Computed properties of Mo3InS3 (P63/m)

This crystal was modelled from Mo3InTe3 (P21/m) by replacing Te by S.

How was it computed?
LDA: plane-wave DFT, gave the structure
PET-OMAD-S: machine-learned potential, relaxed for itself
r2SCAN: meta-GGA DFT, relaxed for itself

Computing times, on virtual CPUs of a shared Intel Xeon (Granite Rapids) server
Method | k-points | One run
LDA | 4×6×4 | 58 s on 1 CPU
r2SCAN | 4×6×4 | 72 s on 1 CPU
HSE03 | 2×3×2 | 2 min on 1 CPU
PET-OMAD-S | n/a | under 1 s on 1 CPU
One run is the wall time to compute the 14-atom cell from scratch, at fixed geometry with those k-points, plus any analysis of its bands, orbitals and charges, which differs between methods.

The formation energy's elemental references include the S8 molecule.

Where are the atoms?
The crystal is hexagonal (P63/m). Its primitive cell in extended XYZ format, in Å:
14
Lattice="-4.1145 -7.1265 0 0 0 -4.4059 8.229 0 0" pbc="T T T"
Mo -0.469 -1.46 -3.304
Mo 3.085 -5.99 -3.304
Mo -2.616 -6.803 -3.304
Mo 4.584 -5.667 -1.101
Mo 1.03 -1.136 -1.101
Mo 6.73 -0.323 -1.101
In 0 -4.751 -3.304
In 4.114 -2.376 -1.101
S 1.903 -2.073 -3.304
S 5.482 -0.611 -3.304
S 4.959 -4.442 -3.304
S 2.212 -5.053 -1.101
S -1.368 -6.515 -1.101
S -0.844 -2.685 -1.101

What does the calculation predict?
Property | LDA | PET-OMAD-S | r2SCAN
Formation energy (eV/atom) | −0.633 | −0.562 | −0.623
Volume per atom (Å³) | 18.46 | 19.00 | 20.83
Bulk modulus (GPa) | 48 | 39 | 41
Shear modulus (GPa) | 28 | 28 | 20
Debye temperature from elasticity (K) | 260 | 260 | 226
Highest TO phonon at Γ (cm⁻¹) | 370 | 358 | 352

It has no band gap in LDA.

What is known of its stability?
At 0 K, LDA finds no imaginary vibration at the zone centre, though r2SCAN finds it unstable, with imaginary vibration at the zone centre (down to 102i cm⁻¹).